Relaxed structures: In3Ga2AlAs6

In In3Ga2AlAs6, every As atom was replaced by N, P or Sb. Each began in the structure of In3Ga2AlAs6, and the atoms and the lattice relaxed within its symmetry.

In3Ga2AlN6 (Cm), relaxed in PBE:
{"group": "Cm", "cell": {"a": 12.435, "b": 3.369, "c": 8.061, "beta": 105.06}, "sites": [["Al", "2a", 0.1107, 0, 0.2289], ["Ga", "2a", 0.0531, 0, 0.6005], ["Ga", "2a", 0.3943, 0, 0.2786], ["In", "2a", 0.2191, 0.5, 0.9533], ["In", "2a", 0.275, 0.5, 0.543], ["In", "2a", 0.4501, 0, 0.8913], ["N", "2a", 0.0972, 0.5, 0.1052], ["N", "2a", 0.1409, 0.5, 0.6736], ["N", "2a", 0.2598, 0, 0.3737], ["N", "2a", 0.3256, 0, 0.0307], ["N", "2a", 0.4366, 0.5, 0.7232], ["N", "2a", 0.4895, 0.5, 0.3459]]}

In3Ga2AlP6 (Cm), relaxed in PBE:
{"group": "Cm", "cell": {"a": 15.024, "b": 4.039, "c": 9.674, "beta": 105.79}, "sites": [["Al", "2a", 0.1103, 0, 0.228], ["Ga", "2a", 0.0538, 0, 0.6034], ["Ga", "2a", 0.3922, 0, 0.2791], ["In", "2a", 0.2195, 0.5, 0.9497], ["In", "2a", 0.2759, 0.5, 0.549], ["In", "2a", 0.4479, 0, 0.89], ["P", "2a", 0.0978, 0.5, 0.0909], ["P", "2a", 0.1445, 0.5, 0.6739], ["P", "2a", 0.2633, 0, 0.3849], ["P", "2a", 0.324, 0, 0.025], ["P", "2a", 0.4362, 0.5, 0.7272], ["P", "2a", 0.4866, 0.5, 0.3469]]}

In3Ga2AlP6 (Cm), held on the lattice of In3Ga2AlAs6, relaxed in PBE:
{"group": "Cm", "cell": {"a": 15.632, "b": 4.203, "c": 10.064, "beta": 105.83}, "sites": [["Al", "2a", 0.1108, 0, 0.2277], ["Ga", "2a", 0.0533, 0, 0.6042], ["Ga", "2a", 0.3914, 0, 0.2776], ["In", "2a", 0.2205, 0.5, 0.9508], ["In", "2a", 0.2758, 0.5, 0.5479], ["In", "2a", 0.4485, 0, 0.8902], ["P", "2a", 0.0981, 0.5, 0.0901], ["P", "2a", 0.1446, 0.5, 0.6741], ["P", "2a", 0.2626, 0, 0.3859], ["P", "2a", 0.3239, 0, 0.0243], ["P", "2a", 0.4355, 0.5, 0.7281], ["P", "2a", 0.4869, 0.5, 0.347]]}
